Relaxed structures: LaAlO3

The crystal structure of LaAlO3 was changed from I4/mcm to P63/mmc or R-3c. The composition was held, and the atoms and the lattice relaxed within each structure's symmetry.

LaAlO3 (P63/mmc), unstable to distortion according to a learned potential, relaxed in PBEsol (VASP):
{"group": "P6_3/mmc", "cell": {"a": 3.7, "c": 11.273}, "sites": [["Al", "2c", "1/3", "2/3", 0.25], ["La", "2a", 0, 0, 0], ["O", "2b", 0, 0, 0.25], ["O", "4f", "1/3", "2/3", 0.0931]]}
